Computed properties of HfNbPd (P4/nmm)

HfNbPd was modelled from HfNbAg (P4/nmm) by replacing Ag by Pd.

How was it computed?
r2SCAN: meta-GGA DFT (our DFT code), gave the structure
HSE06: hybrid DFT (our DFT code), relaxed for itself

Computing times, on virtual CPUs of a shared AMD EPYC server
Method | k-points | One run
r2SCAN (our DFT code) | 11×11×4 | 50 s on 1 CPU
mBEEF (VASP) | 11×11×4 | not given
SCAN (VASP) | 11×11×4 | not given
HSE06 (our DFT code) | 9×9×3 | 43 s on 4 CPUs
One run is the wall time to compute the 6-atom cell from scratch, at fixed geometry with those k-points, plus any analysis of its bands, orbitals and charges, which differs between methods.

The plasma energy is the unscreened one, from the bands' slopes on the Fermi surface, which was sampled on a fine grid of its own, and not on the k-mesh. It is not the plasmon's energy, which is shifted by transitions between bands. Among metals that have been measured, Drude fits to optical data mostly come within 10% of such values for simple and noble metals. They are up to about 40% lower for transition metals and their compounds, and lower still for strongly correlated ones. The mean over directions is a root mean square. Spin-orbit coupling can matter with Hf: in tests on metals with 5d elements, it lowered the plasma energy by 5% typically and 17% at most. The resistivity is only the part that phonons cause in a perfect, ordered crystal, by the Boltzmann equation with harmonic phonons and no thermal expansion. In tests, half of 74 compounds measured 1.1 to 2 times r2SCAN's value, or 1.2 to 2.1 times PBEsol's, in part from their defects. A quarter measured more, carbides often several times as much, and a few about a third less than was computed. Spin-orbit coupling is left out, and can matter with Hf: in tests with Ta, W, Re, Ir and Pt, leaving it out put the resistivity 4 to 36% low. The mean over directions is the inverse of the mean conductivity, and is near a polycrystal's value. HSE06 tends to make a metal's bands too wide and its moments too large, so a GGA is often nearer to measurement.

Where are the atoms?
The crystal is tetragonal, P4/nmm (No. 129, origin choice 1), with a = 3.416 Å, c = 9.310 Å. Its sites are Nb 2c (0, 1/2, 0.428); Pd 2c (0, 1/2, 0.087); Hf 2c (1/2, 0, 0.229).

What does the calculation predict?
Property | r2SCAN | HSE06
Formation energy (eV/atom) | −0.446 | −0.512
Volume per atom (Å³) | 18.10 | 18.15
Resistivity from phonons at 300 K (mean over directions), in μΩ cm | 25.4 | n/a
Drude plasma energy (mean over directions), in eV | 4.28 | n/a

It has no band gap in r2SCAN, and the states at the Fermi level are mainly Nb d and Hf d. It has none in HSE06 either. With a finer grid through the Fermi surface, r2SCAN gives a Drude plasma energy (mean over directions) of 4.19 eV.

What is known of its stability?
At 0 K, r2SCAN finds no imaginary vibration in a supercell of 192 atoms.